Relaxed structures: ScTi2VO6

One point defect at a time was put into ScTi2VO6: Ti-on-Sc antisite; Ti vacancy (site 1 of 2). The perfect cell has 40 atoms. Its lattice was held, and the atoms relaxed.

A neutral Ti-on-Sc antisite in ScTi2VO6 (R3), 40-atom cell, spin-polarized, relaxed in r2SCAN (doubtful):
{"group": "R3", "cell": {"a": 10.301, "c": 13.934}, "sites": [["O", "9b", 0.0185, 0.6732, 0.226], ["O", "9b", 0.0193, 0.1738, 0.2263], ["O", "9b", 0.0199, 0.8442, 0.7252], ["O", "9b", 0.0209, 0.3435, 0.7251], ["O", "9b", 0.1519, 0.4779, 0.225], ["O", "9b", 0.1543, 0.0042, 0.8921], ["O", "9b", 0.1586, 0.1464, 0.3925], ["O", "9b", 0.1629, 0.6748, 0.7243], ["Sc", "9b", 0.1669, 0.3339, 0.3326], ["Ti", "3a", 0, 0, 0.2897], ["Ti", "3a", 0, 0, 0.7944], ["Ti", "3a", 0, 0, 0.9916], ["Ti", "9b", 0.0031, 0.5006, 0.7943], ["Ti", "9b", 0.1692, 0.3392, 0.6237], ["V", "3a", 0, 0, 0.4918], ["V", "9b", 0.1663, 0.8302, 0.8225]]}

A neutral Ti-on-Sc antisite in ScTi2VO6 (R3), 40-atom cell, spin-polarized, relaxed in PBEsol:
{"group": "R3", "cell": {"a": 10.168, "c": 13.966}, "sites": [["O", "9b", 0.0003, 0.1551, 0.8922], ["O", "9b", 0.0145, 0.6739, 0.2254], ["O", "9b", 0.0152, 0.1745, 0.226], ["O", "9b", 0.0201, 0.3426, 0.726], ["O", "9b", 0.0212, 0.843, 0.7254], ["O", "9b", 0.1568, 0.4829, 0.2247], ["O", "9b", 0.157, 0.1465, 0.3927], ["O", "9b", 0.1669, 0.6767, 0.7248], ["Sc", "9b", 0.1671, 0.8328, 0.3314], ["Ti", "3a", 0, 0, 0.2913], ["Ti", "3a", 0, 0, 0.7967], ["Ti", "3a", 0, 0, 0.9895], ["Ti", "9b", 0.0024, 0.501, 0.796], ["Ti", "9b", 0.1687, 0.3389, 0.6255], ["V", "3a", 0, 0, 0.489], ["V", "9b", 0.1669, 0.8295, 0.8196]]}

A neutral Ti vacancy (site 1 of 2) in ScTi2VO6 (R3), 40-atom cell, spin-polarized, relaxed in r2SCAN:
{"group": "R3", "cell": {"a": 10.301, "c": 13.934}, "sites": [["O", "9b", 0.0172, 0.3432, 0.7288], ["O", "9b", 0.0184, 0.6755, 0.2229], ["O", "9b", 0.0223, 0.1751, 0.2284], ["O", "9b", 0.033, 0.8301, 0.7207], ["O", "9b", 0.1584, 0.48, 0.2266], ["O", "9b", 0.1614, 0.1457, 0.3936], ["O", "9b", 0.1629, 0.6712, 0.725], ["O", "9b", 0.1645, 0.4906, 0.5651], ["Sc", "3a", 0, 0, 0.9707], ["Sc", "9b", 0.1664, 0.8267, 0.3389], ["Ti", "3a", 0, 0, 0.2898], ["Ti", "9b", 0.0074, 0.5045, 0.2853], ["Ti", "9b", 0.0122, 0.507, 0.7904], ["V", "3a", 0, 0, 0.4921], ["V", "9b", 0.1665, 0.3359, 0.8234]]}

A neutral Ti vacancy (site 1 of 2) in ScTi2VO6 (R3), 40-atom cell, spin-polarized, relaxed in PBEsol:
{"group": "R3", "cell": {"a": 10.168, "c": 13.966}, "sites": [["O", "9b", 0.0138, 0.6751, 0.2236], ["O", "9b", 0.0181, 0.3424, 0.7287], ["O", "9b", 0.0185, 0.1745, 0.2275], ["O", "9b", 0.0325, 0.8309, 0.7225], ["O", "9b", 0.1585, 0.4917, 0.5638], ["O", "9b", 0.1587, 0.1457, 0.3945], ["O", "9b", 0.1614, 0.4827, 0.2257], ["O", "9b", 0.1666, 0.6758, 0.7242], ["Sc", "3a", 0, 0, 0.9705], ["Sc", "9b", 0.167, 0.8273, 0.3376], ["Ti", "3a", 0, 0, 0.2909], ["Ti", "9b", 0.0047, 0.5023, 0.287], ["Ti", "9b", 0.0115, 0.5081, 0.7929], ["V", "3a", 0, 0, 0.4913], ["V", "9b", 0.1672, 0.3363, 0.8212]]}
